Monoclinic V2Mo5 from first principles

The starting structure is a calculated one from the Alexandria database (agm005531836).

Method
r2SCAN: meta-GGA DFT (our DFT code), gave the structure
HSE06: hybrid DFT (our DFT code), relaxed for itself
PBEsol: plane-wave DFT (our DFT code), relaxed for itself
MACE-MPA-0: machine-learned potential, relaxed for itself

Computing times, on virtual CPUs of a shared AMD EPYC server
Method | k-points | One run
r2SCAN (our DFT code) | 12×12×5 | 2 min on 1 CPU
PBEsol (our DFT code) | 12×12×5 | 70 s on 1 CPU
OFR2 (VASP) | 12×12×5 | not given
r2SCAN+rVV10 (our DFT code) | 12×12×5 | 51 s on 1 CPU
HSE06 (our DFT code) | 10×10×4 | 74 s on 6 CPUs
MACE-MPA-0 | n/a | under 1 s on 1 CPU
PBEsol+DMFT (w2dynamics) | 12×12×6 | not given
One run is the wall time to compute the 7-atom cell from scratch, at fixed geometry with those k-points, plus any analysis of its bands, orbitals and charges, which differs between methods. DMFT's k-points and times are for primitive cells, which can have fewer atoms, and one run covers its bands and all the iterations of its loop.

HSE06 tends to make a metal's bands too wide and its moments too large, so a GGA is often nearer to measurement. The density of states is a broadened average over interpolated bands, and can be 20% or more from the value at the Fermi level itself.

Structure
The crystal is monoclinic (C2/m). Its primitive cell in POSCAR format:
V2Mo5
1.0
4.8985 -1.5523 -0.0017
4.8985 1.5523 -0.0017
-0.9634 0 6.8611
V Mo
2 5
Direct
0.4293 0.4293 0.2873
0.5707 0.5707 0.7127
0 0 0
0.1418 0.1418 0.4297
0.8582 0.8582 0.5703
0.2859 0.2859 0.8566
0.7141 0.7141 0.1434

Stability
At 0 K, PBEsol finds no imaginary vibration at the zone centre.

Properties
Formation energy (eV/atom): r2SCAN gives −0.117, HSE06 gives −0.131, PBEsol gives −0.111, MACE-MPA-0 gives −0.113
Volume per atom (Å³): r2SCAN gives 14.91, HSE06 gives 14.66, PBEsol gives 14.61, MACE-MPA-0 gives 15.12
Bulk modulus (GPa): r2SCAN gives 252, HSE06 gives 270, PBEsol gives 259, MACE-MPA-0 gives 293
Density of states at E_F (states/eV per atom): r2SCAN gives 0.53, HSE06 gives 0.42, PBEsol gives 0.56
Shear modulus (GPa): r2SCAN gives 107, HSE06 gives 114, PBEsol gives 110, MACE-MPA-0 gives 100
Debye temperature from elasticity (K): r2SCAN gives 461, HSE06 gives 474, PBEsol gives 466, MACE-MPA-0 gives 447

It has no band gap in r2SCAN, and the states at the Fermi level are mainly Mo d and V d. It has none in HSE06 either. Dynamical mean-field theory (PBEsol+DMFT in w2dynamics; U = 3.2 eV and J = 0.53 eV on Mo d; U = 4.9 eV and J = 0.64 eV on V d) describes the paramagnet at 600 K. Such results depend on U and J. The paramagnet is a Fermi liquid. It has a mass enhancement of 1.1 and no large unscreened d moment.